Relaxed structures: FeCo2Al3

The Fe and Co atoms of FeCo2Al3 were arranged in different patterns on the sites that they share. All patterns used one cell of 12 atoms with 6 of these sites, and the atoms and the lattice relaxed.

FeCo2Al3 (P4/mmm), spin-polarized, relaxed in PBEsol (VASP):
{"group": "P4/mmm", "cell": {"a": 2.827, "c": 8.498}, "sites": [["Al", "1d", 0.5, 0.5, 0.5], ["Al", "2h", 0.5, 0.5, 0.1652], ["Co", "2g", 0, 0, 0.3347], ["Fe", "1a", 0, 0, 0]]}

FeCo2Al3 (P4/mmm), spin-polarized, relaxed in LDA (our DFT code) (doubtful):
{"group": "P4/mmm", "cell": {"a": 2.795, "c": 8.423}, "sites": [["Al", "1d", 0.5, 0.5, 0.5], ["Al", "2h", 0.5, 0.5, 0.1652], ["Co", "2g", 0, 0, 0.3348], ["Fe", "1a", 0, 0, 0]]}

FeCo2Al3 (I4/mmm), I4/mmm order with 67% unlike pairs, relaxed in LDA (our DFT code):
{"group": "I4/mmm", "cell": {"a": 3.955, "c": 16.803}, "sites": [["Al", "4d", 0, 0.5, 0.25], ["Al", "8g", 0, 0.5, 0.0841], ["Co", "2a", 0, 0, 0], ["Co", "2b", 0, 0, 0.5], ["Co", "4e", 0, 0, 0.1665], ["Fe", "4e", 0, 0, 0.3334]]}

FeCo2Al3 (I4/mmm), I4/mmm order with 67% unlike pairs, relaxed in r2SCAN (our DFT code):
{"group": "I4/mmm", "cell": {"a": 4.0, "c": 16.974}, "sites": [["Al", "4d", 0, 0.5, 0.25], ["Al", "8g", 0, 0.5, 0.0844], ["Co", "2a", 0, 0, 0], ["Co", "2b", 0, 0, 0.5], ["Co", "4e", 0, 0, 0.1664], ["Fe", "4e", 0, 0, 0.3333]]}

FeCo2Al3 (I4/mmm), I4/mmm order with 56% unlike pairs, relaxed in PBEsol (VASP):
{"group": "I4/mmm", "cell": {"a": 3.996, "c": 16.98}, "sites": [["Al", "4c", 0, 0.5, 0], ["Al", "8g", 0, 0.5, 0.1659], ["Co", "4e", 0, 0, 0.2501], ["Co", "4e", 0, 0, 0.4161], ["Fe", "4e", 0, 0, 0.0833]]}

FeCo2Al3 (I4/mmm), I4/mmm order with 56% unlike pairs, relaxed in LDA (our DFT code):
{"group": "I4/mmm", "cell": {"a": 3.955, "c": 16.807}, "sites": [["Al", "4c", 0, 0.5, 0], ["Al", "8g", 0, 0.5, 0.1659], ["Co", "4e", 0, 0, 0.2501], ["Co", "4e", 0, 0, 0.4161], ["Fe", "4e", 0, 0, 0.0833]]}

FeCo2Al3 (I4/mmm), I4/mmm order with 56% unlike pairs, relaxed in r2SCAN (our DFT code):
{"group": "I4/mmm", "cell": {"a": 3.999, "c": 16.981}, "sites": [["Al", "4c", 0, 0.5, 0], ["Al", "8g", 0, 0.5, 0.1657], ["Co", "4e", 0, 0, 0.2503], ["Co", "4e", 0, 0, 0.4163], ["Fe", "4e", 0, 0, 0.0835]]}
